Relaxed structures: GaAlO3

The amount of Mg in GaAlO3 was varied, by putting it in place of one Ga atom in cells of 30 and 20 atoms. In each cell the atoms and the lattice relaxed.

Mg substituting for Ga in GaAlO3 (C2/m), 16.7% Mg, spin-polarized, relaxed in PBE (VASP):
30
Lattice="-1.4226 -2.9954 5.6152 -4.6967 -1.4981 -5.6082 6.1204 -4.495 -0.0078" pbc="T T T"
O 1.098 -4.491 -4.147
Al -3.187 -2.988 -3.829
O -1.35 -3.002 -3.212
O 2.755 -6.008 -2.457
O -3.341 -4.496 -2.46
Al -1.507 -4.484 -1.807
Al -1.532 -1.477 -1.797
O 0.344 -7.497 -1.482
O 0.348 -4.503 -1.477
Ga -4.708 -4.488 -1.151
Ga 1.396 -6.001 -1.141
Ga 1.377 -2.997 -1.15
O -1.817 -5.995 -0.67
O -1.805 -2.99 -0.74
O 4.276 -4.496 -0.619
O 1.854 -6.004 0.659
O -4.262 -4.477 0.652
O 1.812 -3 0.651
Ga -1.369 -5.984 1.133
Ga 4.75 -4.504 1.172
Mg -1.454 -2.993 1.162
O -0.312 -4.522 1.492
O -0.304 -1.472 1.484
Al 1.52 -7.49 1.813
Al 1.505 -4.503 1.793
O 3.34 -4.493 2.451
O -2.84 -2.995 2.544
O 1.335 -5.975 3.175
Al 3.17 -6.022 3.824
O -1.079 -4.482 4.123

Mg substituting for Ga in GaAlO3 (C2/m), 25% Mg, spin-polarized, relaxed in PBE (VASP):
20
Lattice="0.0002 -5.9935 -0.0011 6.1461 1.4982 -0.0049 -1.4271 2.9979 5.6155" pbc="T T T"
O 1.855 -3.008 0.644
O 1.834 0.012 0.651
Ga 4.798 -1.498 1.163
Mg 4.688 1.5 1.161
O -0.298 -4.478 1.509
O -0.296 -1.513 1.481
Al 1.521 -4.49 1.814
Al 1.522 -1.503 1.787
O 3.359 -1.498 2.401
O 3.287 1.5 2.527
O 1.346 -2.973 3.174
O 1.341 -0.022 3.162
Al 3.18 0.015 3.804
Al 3.183 2.983 3.81
O 5.056 0.002 4.108
O 5.069 2.995 4.116
Ga -0.036 -2.989 4.464
Ga -0.027 -0.006 4.459
O 2.917 -1.497 4.873
O 2.89 1.497 4.986
